Relaxed structures: ScIn3N4

Biaxial strain was applied to ScIn3N4 in the (001) plane. Positive strain is tensile. The atoms and the rest of the lattice relaxed, so that the only stress is the imposed one.

ScIn3N4 (Pm-3m), relaxed in SCAN (VASP):
{"group": "Pm-3m", "cell": {"a": 4.619}, "sites": [["In", "3d", 0, 0, 0.5], ["N", "1a", 0, 0, 0], ["N", "3c", 0, 0.5, 0.5], ["Sc", "1b", 0.5, 0.5, 0.5]]}

ScIn3N4 (Pm-3m), relaxed in PBE (SIESTA):
{"group": "Pm-3m", "cell": {"a": 4.694}, "sites": [["In", "3d", 0, 0, 0.5], ["N", "1a", 0, 0, 0], ["N", "3c", 0, 0.5, 0.5], ["Sc", "1b", 0.5, 0.5, 0.5]]}

ScIn3N4 (Pm-3m), -1.5% biaxial strain in the (001) plane, relaxed in PBEsol (VASP):
{"group": "P4/mmm", "cell": {"a": 4.544, "c": 4.675}, "sites": [["In", "1a", 0, 0, 0], ["In", "2e", 0, 0.5, 0.5], ["N", "1b", 0, 0, 0.5], ["N", "1d", 0.5, 0.5, 0.5], ["N", "2f", 0, 0.5, 0], ["Sc", "1c", 0.5, 0.5, 0]]}

ScIn3N4 (Pm-3m), -1.5% biaxial strain in the (001) plane, relaxed in SCAN (VASP):
{"group": "P4/mmm", "cell": {"a": 4.549, "c": 4.682}, "sites": [["In", "1a", 0, 0, 0], ["In", "2e", 0, 0.5, 0.5], ["N", "1b", 0, 0, 0.5], ["N", "1d", 0.5, 0.5, 0.5], ["N", "2f", 0, 0.5, 0], ["Sc", "1c", 0.5, 0.5, 0]]}

ScIn3N4 (Pm-3m), -1.5% biaxial strain in the (001) plane, relaxed in PBE (SIESTA):
{"group": "P4/mmm", "cell": {"a": 4.623, "c": 4.758}, "sites": [["In", "1a", 0, 0, 0], ["In", "2e", 0, 0.5, 0.5], ["N", "1b", 0, 0, 0.5], ["N", "1d", 0.5, 0.5, 0.5], ["N", "2f", 0, 0.5, 0], ["Sc", "1c", 0.5, 0.5, 0]]}

ScIn3N4 (Pm-3m), -3% biaxial strain in the (001) plane, relaxed in PBEsol (VASP):
{"group": "P4/mmm", "cell": {"a": 4.475, "c": 4.742}, "sites": [["In", "1a", 0, 0, 0], ["In", "2e", 0, 0.5, 0.5], ["N", "1b", 0, 0, 0.5], ["N", "1d", 0.5, 0.5, 0.5], ["N", "2f", 0, 0.5, 0], ["Sc", "1c", 0.5, 0.5, 0]]}

ScIn3N4 (Pm-3m), -3% biaxial strain in the (001) plane, relaxed in SCAN (VASP):
{"group": "P4/mmm", "cell": {"a": 4.48, "c": 4.75}, "sites": [["In", "1a", 0, 0, 0], ["In", "2e", 0, 0.5, 0.5], ["N", "1b", 0, 0, 0.5], ["N", "1d", 0.5, 0.5, 0.5], ["N", "2f", 0, 0.5, 0], ["Sc", "1c", 0.5, 0.5, 0]]}

ScIn3N4 (Pm-3m), -3% biaxial strain in the (001) plane, relaxed in PBE (SIESTA):
{"group": "P4/mmm", "cell": {"a": 4.553, "c": 4.822}, "sites": [["In", "1a", 0, 0, 0], ["In", "2e", 0, 0.5, 0.5], ["N", "1b", 0, 0, 0.5], ["N", "1d", 0.5, 0.5, 0.5], ["N", "2f", 0, 0.5, 0], ["Sc", "1c", 0.5, 0.5, 0]]}

ScIn3N4 (Pm-3m), -4.5% biaxial strain in the (001) plane, relaxed in PBEsol (VASP):
{"group": "P4/mmm", "cell": {"a": 4.406, "c": 4.813}, "sites": [["In", "1a", 0, 0, 0], ["In", "2e", 0, 0.5, 0.5], ["N", "1b", 0, 0, 0.5], ["N", "1d", 0.5, 0.5, 0.5], ["N", "2f", 0, 0.5, 0], ["Sc", "1c", 0.5, 0.5, 0]]}

ScIn3N4 (Pm-3m), -4.5% biaxial strain in the (001) plane, relaxed in SCAN (VASP):
{"group": "P4/mmm", "cell": {"a": 4.411, "c": 4.823}, "sites": [["In", "1a", 0, 0, 0], ["In", "2e", 0, 0.5, 0.5], ["N", "1b", 0, 0, 0.5], ["N", "1d", 0.5, 0.5, 0.5], ["N", "2f", 0, 0.5, 0], ["Sc", "1c", 0.5, 0.5, 0]]}

ScIn3N4 (Pm-3m), -4.5% biaxial strain in the (001) plane, relaxed in PBE (SIESTA):
{"group": "P4/mmm", "cell": {"a": 4.482, "c": 4.891}, "sites": [["In", "1a", 0, 0, 0], ["In", "2e", 0, 0.5, 0.5], ["N", "1b", 0, 0, 0.5], ["N", "1d", 0.5, 0.5, 0.5], ["N", "2f", 0, 0.5, 0], ["Sc", "1c", 0.5, 0.5, 0]]}

ScIn3N4 (Pm-3m), -4.5% biaxial strain in the (001) plane, other dimensions held, relaxed in PBEsol (VASP):
{"group": "P4/mmm", "cell": {"a": 4.406, "c": 4.613}, "sites": [["In", "1a", 0, 0, 0], ["In", "2e", 0, 0.5, 0.5], ["N", "1b", 0, 0, 0.5], ["N", "1d", 0.5, 0.5, 0.5], ["N", "2f", 0, 0.5, 0], ["Sc", "1c", 0.5, 0.5, 0]]}

ScIn3N4 (Pm-3m), -4.5% biaxial strain in the (001) plane, other dimensions held, relaxed in SCAN (VASP):
{"group": "P4/mmm", "cell": {"a": 4.411, "c": 4.619}, "sites": [["In", "1a", 0, 0, 0], ["In", "2e", 0, 0.5, 0.5], ["N", "1b", 0, 0, 0.5], ["N", "1d", 0.5, 0.5, 0.5], ["N", "2f", 0, 0.5, 0], ["Sc", "1c", 0.5, 0.5, 0]]}

ScIn3N4 (Pm-3m), -4.5% biaxial strain in the (001) plane, other dimensions held, relaxed in PBE (SIESTA):
{"group": "P4/mmm", "cell": {"a": 4.482, "c": 4.694}, "sites": [["In", "1a", 0, 0, 0], ["In", "2e", 0, 0.5, 0.5], ["N", "1b", 0, 0, 0.5], ["N", "1d", 0.5, 0.5, 0.5], ["N", "2f", 0, 0.5, 0], ["Sc", "1c", 0.5, 0.5, 0]]}
